Relaxed structures: GaSb

In GaSb, a fraction x of the Ga atoms was replaced by Al. Every composition used one cell of 8 atoms with 4 of these sites, and the atoms and the lattice relaxed.

GaSb (F-43m), relaxed in PBEsol (VASP):
{"group": "F-43m", "cell": {"a": 6.113}, "sites": [["Ga", "4a", 0, 0, 0], ["Sb", "4d", 0.25, 0.25, 0.75]]}

GaSb (F-43m), relaxed in PBE (CP2K):
{"group": "F-43m", "cell": {"a": 6.245}, "sites": [["Ga", "4a", 0, 0, 0], ["Sb", "4d", 0.25, 0.25, 0.75]]}

AlGa3Sb4 (P-43m), relaxed in PBEsol (VASP):
{"group": "P-43m", "cell": {"a": 6.126}, "sites": [["Al", "1a", 0, 0, 0], ["Ga", "3c", 0, 0.5, 0.5], ["Sb", "4e", 0.2509, 0.2509, 0.7491]]}

Al3GaSb4 (P-43m), relaxed in PBEsol (VASP):
{"group": "P-43m", "cell": {"a": 6.155}, "sites": [["Al", "3d", 0, 0, 0.5], ["Ga", "1b", 0.5, 0.5, 0.5], ["Sb", "4e", 0.2508, 0.2508, 0.2508]]}

Al3GaSb4 (P-43m), relaxed in LDA (ABINIT):
{"group": "P-43m", "cell": {"a": 6.09}, "sites": [["Al", "3d", 0, 0, 0.5], ["Ga", "1b", 0.5, 0.5, 0.5], ["Sb", "4e", 0.2508, 0.2508, 0.2508]]}
